Relaxed structures: AlP

The crystal structure of AlP was changed from wurtzite to rocksalt, zinc blende or NiAs type. The composition was held, and the atoms and the lattice relaxed within each structure's symmetry.

AlP (Fm-3m), relaxed in PBEsol (VASP):
{"group": "Fm-3m", "cell": {"a": 5.036}, "sites": [["Al", "4b", 0, 0, 0.5], ["P", "4a", 0, 0, 0]]}

AlP (P63/mmc), relaxed in PBEsol (VASP):
{"group": "P6_3/mmc", "cell": {"a": 3.571, "c": 5.759}, "sites": [["Al", "2a", 0, 0, 0], ["P", "2c", "1/3", "2/3", 0.25]]}
